Relaxed structures: AcCuOTe

In AcCuOTe, every Ac atom was replaced by Y, La or Lu. Each began in the structure of AcCuOTe, and the atoms and the lattice relaxed within its symmetry.

AcCuOTe (P4/nmm), relaxed in LDA+U (VASP):
{"group": "P4/nmm", "origin": 2, "cell": {"a": 4.218, "c": 9.218}, "sites": [["Ac", "2c", 0.25, 0.25, 0.635], ["Cu", "2a", 0.25, 0.75, 0], ["O", "2b", 0.25, 0.75, 0.5], ["Te", "2c", 0.25, 0.25, 0.1659]]}

AcCuOTe (P4/nmm), relaxed in vdW-DF2 (VASP):
{"group": "P4/nmm", "origin": 2, "cell": {"a": 4.417, "c": 9.934}, "sites": [["Ac", "2c", 0.25, 0.25, 0.6276], ["Cu", "2a", 0.25, 0.75, 0], ["O", "2b", 0.25, 0.75, 0.5], ["Te", "2c", 0.25, 0.25, 0.1702]]}

AcCuOTe (P4/nmm), relaxed in r2SCAN+D3(BJ)-ATM (our DFT code):
{"group": "P4/nmm", "origin": 2, "cell": {"a": 4.278, "c": 9.411}, "sites": [["Ac", "2c", 0.25, 0.25, 0.6332], ["Cu", "2a", 0.25, 0.75, 0], ["O", "2b", 0.25, 0.75, 0.5], ["Te", "2c", 0.25, 0.25, 0.1658]]}

AcCuOTe (P4/nmm), relaxed in HSE06 (our DFT code):
{"group": "P4/nmm", "origin": 2, "cell": {"a": 4.287, "c": 9.532}, "sites": [["Ac", "2c", 0.25, 0.25, 0.6302], ["Cu", "2a", 0.25, 0.75, 0], ["O", "2b", 0.25, 0.75, 0.5], ["Te", "2c", 0.25, 0.25, 0.1677]]}

AcCuOTe (P4/nmm), relaxed in HISS (our DFT code):
{"group": "P4/nmm", "origin": 2, "cell": {"a": 4.286, "c": 9.549}, "sites": [["Ac", "2c", 0.25, 0.25, 0.6299], ["Cu", "2a", 0.25, 0.75, 0], ["O", "2b", 0.25, 0.75, 0.5], ["Te", "2c", 0.25, 0.25, 0.1671]]}

YCuOTe (P4/nmm), relaxed in LDA+U (VASP):
{"group": "P4/nmm", "origin": 2, "cell": {"a": 3.914, "c": 9.149}, "sites": [["Cu", "2a", 0.25, 0.75, 0], ["O", "2b", 0.25, 0.75, 0.5], ["Te", "2c", 0.25, 0.25, 0.1864], ["Y", "2c", 0.25, 0.25, 0.6162]]}

YCuOTe (P4/nmm), relaxed in vdW-DF2 (VASP):
{"group": "P4/nmm", "origin": 2, "cell": {"a": 4.081, "c": 9.88}, "sites": [["Cu", "2a", 0.25, 0.75, 0], ["O", "2b", 0.25, 0.75, 0.5], ["Te", "2c", 0.25, 0.25, 0.1913], ["Y", "2c", 0.25, 0.25, 0.6096]]}

YCuOTe (P4/nmm), relaxed in r2SCAN+D3(BJ)-ATM (our DFT code):
{"group": "P4/nmm", "origin": 2, "cell": {"a": 3.968, "c": 9.322}, "sites": [["Cu", "2a", 0.25, 0.75, 0], ["O", "2b", 0.25, 0.75, 0.5], ["Te", "2c", 0.25, 0.25, 0.1865], ["Y", "2c", 0.25, 0.25, 0.6149]]}

YCuOTe (P4/nmm), relaxed in HSE06 (our DFT code):
{"group": "P4/nmm", "origin": 2, "cell": {"a": 3.984, "c": 9.415}, "sites": [["Cu", "2a", 0.25, 0.75, 0], ["O", "2b", 0.25, 0.75, 0.5], ["Te", "2c", 0.25, 0.25, 0.1877], ["Y", "2c", 0.25, 0.25, 0.6122]]}

YCuOTe (P4/nmm), relaxed in HISS (our DFT code):
{"group": "P4/nmm", "origin": 2, "cell": {"a": 3.985, "c": 9.405}, "sites": [["Cu", "2a", 0.25, 0.75, 0], ["O", "2b", 0.25, 0.75, 0.5], ["Te", "2c", 0.25, 0.25, 0.187], ["Y", "2c", 0.25, 0.25, 0.6118]]}

LaCuOTe (P4/nmm), relaxed in LDA+U (VASP):
{"group": "P4/nmm", "origin": 2, "cell": {"a": 4.102, "c": 9.107}, "sites": [["Cu", "2a", 0.25, 0.75, 0], ["La", "2c", 0.25, 0.25, 0.629], ["O", "2b", 0.25, 0.75, 0.5], ["Te", "2c", 0.25, 0.25, 0.1745]]}

LaCuOTe (P4/nmm), relaxed in vdW-DF2 (VASP):
{"group": "P4/nmm", "origin": 2, "cell": {"a": 4.293, "c": 9.847}, "sites": [["Cu", "2a", 0.25, 0.75, 0], ["La", "2c", 0.25, 0.25, 0.6218], ["O", "2b", 0.25, 0.75, 0.5], ["Te", "2c", 0.25, 0.25, 0.1782]]}

LaCuOTe (P4/nmm), relaxed in r2SCAN+D3(BJ)-ATM (our DFT code):
{"group": "P4/nmm", "origin": 2, "cell": {"a": 4.164, "c": 9.296}, "sites": [["Cu", "2a", 0.25, 0.75, 0], ["La", "2c", 0.25, 0.25, 0.6275], ["O", "2b", 0.25, 0.75, 0.5], ["Te", "2c", 0.25, 0.25, 0.174]]}

LaCuOTe (P4/nmm), relaxed in HISS (our DFT code):
{"group": "P4/nmm", "origin": 2, "cell": {"a": 4.175, "c": 9.445}, "sites": [["Cu", "2a", 0.25, 0.75, 0], ["La", "2c", 0.25, 0.25, 0.6239], ["O", "2b", 0.25, 0.75, 0.5], ["Te", "2c", 0.25, 0.25, 0.175]]}

LuCuOTe (P4/nmm), relaxed in PBEsol (our DFT code):
{"group": "P4/nmm", "origin": 2, "cell": {"a": 3.879, "c": 9.259}, "sites": [["Cu", "2a", 0.25, 0.75, 0], ["Lu", "2c", 0.25, 0.25, 0.6132], ["O", "2b", 0.25, 0.75, 0.5], ["Te", "2c", 0.25, 0.25, 0.1916]]}

LuCuOTe (P4/nmm), relaxed in LDA+U (VASP):
{"group": "P4/nmm", "origin": 2, "cell": {"a": 3.85, "c": 9.149}, "sites": [["Cu", "2a", 0.25, 0.75, 0], ["Lu", "2c", 0.25, 0.25, 0.6142], ["O", "2b", 0.25, 0.75, 0.5], ["Te", "2c", 0.25, 0.25, 0.1906]]}

LuCuOTe (P4/nmm), relaxed in vdW-DF2 (VASP):
{"group": "P4/nmm", "origin": 2, "cell": {"a": 4.023, "c": 9.901}, "sites": [["Cu", "2a", 0.25, 0.75, 0], ["Lu", "2c", 0.25, 0.25, 0.6074], ["O", "2b", 0.25, 0.75, 0.5], ["Te", "2c", 0.25, 0.25, 0.1945]]}

LuCuOTe (P4/nmm), relaxed in r2SCAN+D3(BJ)-ATM (our DFT code):
{"group": "P4/nmm", "origin": 2, "cell": {"a": 3.897, "c": 9.329}, "sites": [["Cu", "2a", 0.25, 0.75, 0], ["Lu", "2c", 0.25, 0.25, 0.6122], ["O", "2b", 0.25, 0.75, 0.5], ["Te", "2c", 0.25, 0.25, 0.191]]}

LuCuOTe (P4/nmm), relaxed in HSE06 (our DFT code):
{"group": "P4/nmm", "origin": 2, "cell": {"a": 3.93, "c": 9.413}, "sites": [["Cu", "2a", 0.25, 0.75, 0], ["Lu", "2c", 0.25, 0.25, 0.6101], ["O", "2b", 0.25, 0.75, 0.5], ["Te", "2c", 0.25, 0.25, 0.1909]]}

LuCuOTe (P4/nmm), relaxed in HISS (our DFT code):
{"group": "P4/nmm", "origin": 2, "cell": {"a": 3.929, "c": 9.399}, "sites": [["Cu", "2a", 0.25, 0.75, 0], ["Lu", "2c", 0.25, 0.25, 0.6097], ["O", "2b", 0.25, 0.75, 0.5], ["Te", "2c", 0.25, 0.25, 0.1904]]}

LaCuOTe (P4/nmm), held on the lattice of AcCuOTe, relaxed in r2SCAN (our DFT code):
{"group": "P4/nmm", "origin": 2, "cell": {"a": 4.291, "c": 9.488}, "sites": [["Cu", "2a", 0.25, 0.75, 0], ["La", "2c", 0.25, 0.25, 0.6213], ["O", "2b", 0.25, 0.75, 0.5], ["Te", "2c", 0.25, 0.25, 0.1709]]}

LaCuOTe (P4/nmm), held on the lattice of AcCuOTe, relaxed in PBEsol (our DFT code):
{"group": "P4/nmm", "origin": 2, "cell": {"a": 4.246, "c": 9.271}, "sites": [["Cu", "2a", 0.25, 0.75, 0], ["La", "2c", 0.25, 0.25, 0.6236], ["O", "2b", 0.25, 0.75, 0.5], ["Te", "2c", 0.25, 0.25, 0.1725]]}

LaCuOTe (P4/nmm), held on the lattice of AcCuOTe, relaxed in LDA+U (VASP):
{"group": "P4/nmm", "origin": 2, "cell": {"a": 4.216, "c": 9.224}, "sites": [["Cu", "2a", 0.25, 0.75, 0], ["La", "2c", 0.25, 0.25, 0.6235], ["O", "2b", 0.25, 0.75, 0.5], ["Te", "2c", 0.25, 0.25, 0.1718]]}

LaCuOTe (P4/nmm), held on the lattice of AcCuOTe, relaxed in r2SCAN+D3(BJ)-ATM (our DFT code):
{"group": "P4/nmm", "origin": 2, "cell": {"a": 4.277, "c": 9.412}, "sites": [["Cu", "2a", 0.25, 0.75, 0], ["La", "2c", 0.25, 0.25, 0.6224], ["O", "2b", 0.25, 0.75, 0.5], ["Te", "2c", 0.25, 0.25, 0.1715]]}

LaCuOTe (P4/nmm), held on the lattice of AcCuOTe, relaxed in HSE06 (our DFT code):
{"group": "P4/nmm", "origin": 2, "cell": {"a": 4.288, "c": 9.53}, "sites": [["Cu", "2a", 0.25, 0.75, 0], ["La", "2c", 0.25, 0.25, 0.6193], ["O", "2b", 0.25, 0.75, 0.5], ["Te", "2c", 0.25, 0.25, 0.1734]]}

LaCuOTe (P4/nmm), held on the lattice of AcCuOTe, relaxed in HISS (our DFT code):
{"group": "P4/nmm", "origin": 2, "cell": {"a": 4.286, "c": 9.55}, "sites": [["Cu", "2a", 0.25, 0.75, 0], ["La", "2c", 0.25, 0.25, 0.619], ["O", "2b", 0.25, 0.75, 0.5], ["Te", "2c", 0.25, 0.25, 0.173]]}
